Relaxed structures: Al5Sb4Bi

One point defect at a time was put into Al5Sb4Bi: Al interstitial; Bi interstitial. The perfect cell has 50 atoms. Its lattice was held, and the atoms relaxed.

A neutral Al interstitial in Al5Sb4Bi (I-4m2), 50-atom cell, relaxed in PBE:
{"group": "I-4", "cell": {"a": 9.912, "c": 31.267}, "sites": [["Al", "2a", 0, 0, 0], ["Al", "2c", 0, 0.5, 0.25], ["Al", "4e", 0, 0, 0.1957], ["Al", "4e", 0, 0, 0.4022], ["Al", "8g", 0.099, 0.3039, 0.6964], ["Al", "8g", 0.0994, 0.2997, 0.9023], ["Al", "8g", 0.1005, 0.3, 0.5001], ["Al", "8g", 0.1006, 0.2999, 0.0982], ["Al", "8g", 0.1028, 0.2944, 0.3029], ["Bi", "2d", 0, 0.5, 0.75], ["Bi", "8g", 0.1032, 0.8069, 0.2502], ["Sb", "4f", 0, 0.5, 0.148], ["Sb", "4f", 0, 0.5, 0.5489], ["Sb", "8g", 0.0975, 0.798, 0.6467], ["Sb", "8g", 0.0993, 0.7997, 0.451], ["Sb", "8g", 0.0994, 0.7997, 0.0491], ["Sb", "8g", 0.0998, 0.7997, 0.8527]]}

A neutral Bi interstitial in Al5Sb4Bi (I-4m2), 50-atom cell, relaxed in PBE:
51
Lattice="-4.4329 -8.8658 0 8.8658 -4.4329 0 -2.2165 6.6494 15.6333" pbc="T T T"
Al 0.015 -8.877 0.014
Al -0.024 -4.443 0.042
Al 4.431 -8.89 0.062
Al 4.45 -4.433 0.064
Al 0 0.005 0.053
Sb 4.442 -11.092 1.604
Sb 0.012 -6.675 1.554
Sb 4.447 -6.659 1.577
Sb -0.044 -2.219 1.558
Sb 4.452 -2.205 1.573
Al 2.196 -2.214 3.03
Al -2.182 -6.673 3.103
Al 2.223 -6.673 3.081
Al 6.636 -6.636 3.139
Al 6.659 -2.229 3.13
Sb -2.122 -4.452 4.62
Sb 2.22 -4.423 4.564
Sb 2.182 -0.046 4.617
Sb 2.236 -8.862 4.664
Sb 6.603 -4.42 4.7
Al -4.342 -4.487 6.12
Al 4.397 -0.043 6.147
Al 0.107 -4.307 6.205
Al 4.325 -4.329 6.226
Al -0.012 0.035 6.189
Bi -0.446 -6.607 7.629
Bi 4.824 -6.649 7.653
Bi 4.409 -2.165 7.927
Bi 0.051 -2.135 7.894
Bi -0.022 2.228 7.866
Al 2.195 -4.943 8.18
Bi 2.189 -7.982 8.554
Al -2.105 -2.266 9.592
Al 2.218 -2.2 9.628
Al -2.218 2.116 9.568
Al 2.104 2.207 9.61
Sb 2.212 -4.53 10.965
Sb -2.206 -4.456 11.105
Sb -2.21 -0.075 11.099
Sb 2.2 0.023 11.122
Sb 6.644 -0.245 11.281
Al 0.059 -4.434 12.569
Al 4.386 -4.44 12.551
Al -0.008 0.003 12.654
Al 4.38 0.003 12.686
Al 0.045 4.435 12.677
Sb 4.409 -2.257 14.141
Sb -4.443 -2.189 14.144
Sb 0.019 -2.24 14.134
Sb 4.443 2.245 14.15
Sb 0.006 2.214 14.188
